Relaxed structures: KI

In KI, one K atom in 16 was replaced by Rb, Ag or Pb. All runs used one cell of 32 atoms, in which the atoms and the lattice relaxed.

Rb substituting for K in KI (Fm-3m), 1 in 16, relaxed in r2SCAN (VASP):
{"group": "Im-3m", "cell": {"a": 14.231}, "sites": [["I", "8c", 0.25, 0.25, 0.25], ["I", "12d", 0, 0.25, 0.5], ["I", "12e", 0, 0, 0.2544], ["K", "6b", 0, 0, 0.5], ["K", "24h", 0, 0.2505, 0.2505], ["Rb", "2a", 0, 0, 0]]}

Rb substituting for K in KI (Fm-3m), 1 in 16, relaxed in PBEsol (VASP):
{"group": "Im-3m", "cell": {"a": 14.065}, "sites": [["I", "8c", 0.25, 0.25, 0.25], ["I", "12d", 0, 0.25, 0.5], ["I", "12e", 0, 0, 0.2542], ["K", "6b", 0, 0, 0.5], ["K", "24h", 0, 0.2505, 0.2505], ["Rb", "2a", 0, 0, 0]]}

Ag substituting for K in KI (Fm-3m), 1 in 16, relaxed in r2SCAN (VASP):
32
Lattice="-7.0692 -7.0648 -7.0247 -7.0648 -7.0692 7.0247 -7.0869 7.0869 7.0203" pbc="T T T"
I -7.079 -7.064 -4.165
K -10.572 -7.066 -3.518
K -7.076 -3.57 -3.518
I -3.542 -3.531 -3.507
K -14.152 -7.084 0.006
I -10.559 -7.088 0.009
I -14.155 -3.621 0.003
I -7.055 -3.583 0.008
K -10.667 -3.476 0.003
I -10.521 0.013 0.003
K -7.059 0.009 0.006
K -7.075 -7.067 0.216
I -14.131 -7.085 3.518
K -10.602 -7.068 3.53
K -14.153 -3.504 3.456
I -10.607 -3.536 3.528
K -7.075 -3.541 3.53
I -3.543 -3.536 3.518
K -10.639 0.011 3.456
I -7.058 -0.012 3.518
I -3.541 3.533 3.503
K -17.687 -7.057 3.585
K -7.086 3.545 3.585
I -7.085 -7.057 4.096
I -10.527 -7.042 7.021
Ag -7.609 -6.534 7.019
K -17.704 -3.586 7.026
I -7.101 -3.616 7.021
I -14.149 -3.468 7.035
K -10.623 -3.519 7.027
I -10.675 0.006 7.035
K -10.557 3.562 7.026

Ag substituting for K in KI (Fm-3m), 1 in 16, relaxed in PBEsol (VASP):
32
Lattice="-6.9865 -6.976 -6.9479 -6.976 -6.9865 6.9479 -7.0195 7.0195 6.9374" pbc="T T T"
K -10.43 -6.974 -3.485
K -6.997 -3.541 -3.485
I -3.5 -3.486 -3.468
K -13.991 -6.997 0.003
I -10.422 -7.002 0.008
I -13.995 -3.604 0
I -6.969 -3.548 0.007
K -10.551 -3.42 0.001
I -10.367 0.024 0
K -6.974 0.02 0.003
K -6.989 -6.982 0.291
I -14.005 0.034 2.67
K -13.996 -3.448 3.408
K -10.523 0.025 3.408
I -13.962 -7.001 3.477
K -10.475 -6.978 3.491
I -10.487 -3.484 3.487
K -6.993 -3.496 3.491
I -3.499 -3.495 3.48
I -6.97 -0.009 3.477
I -3.507 3.499 3.461
K -17.474 -6.957 3.551
K -7.014 3.503 3.551
I -6.994 -6.977 4.146
I -10.424 -6.939 6.938
Ag -7.598 -6.373 6.909
K -17.516 -3.536 6.943
K -10.512 -3.459 6.948
I -7.032 -3.547 6.938
K -10.435 3.545 6.943
I -13.997 -3.399 6.957
I -10.572 0.026 6.957

Pb substituting for K in KI (Fm-3m), 1 in 16, spin-polarized, relaxed in r2SCAN (VASP):
{"group": "Im-3m", "cell": {"a": 14.185}, "sites": [["I", "8c", 0.25, 0.25, 0.25], ["I", "12d", 0, 0.25, 0.5], ["I", "12e", 0, 0, 0.2499], ["K", "6b", 0, 0, 0.5], ["K", "24h", 0, 0.2498, 0.2498], ["Pb", "2a", 0, 0, 0]]}

Pb substituting for K in KI (Fm-3m), 1 in 16, spin-polarized, relaxed in PBEsol (VASP):
{"group": "Im-3m", "cell": {"a": 14.013}, "sites": [["I", "8c", 0.25, 0.25, 0.25], ["I", "12d", 0, 0.25, 0.5], ["I", "12e", 0, 0, 0.2472], ["K", "6b", 0, 0, 0.5], ["K", "24h", 0, 0.2496, 0.2496], ["Pb", "2a", 0, 0, 0]]}
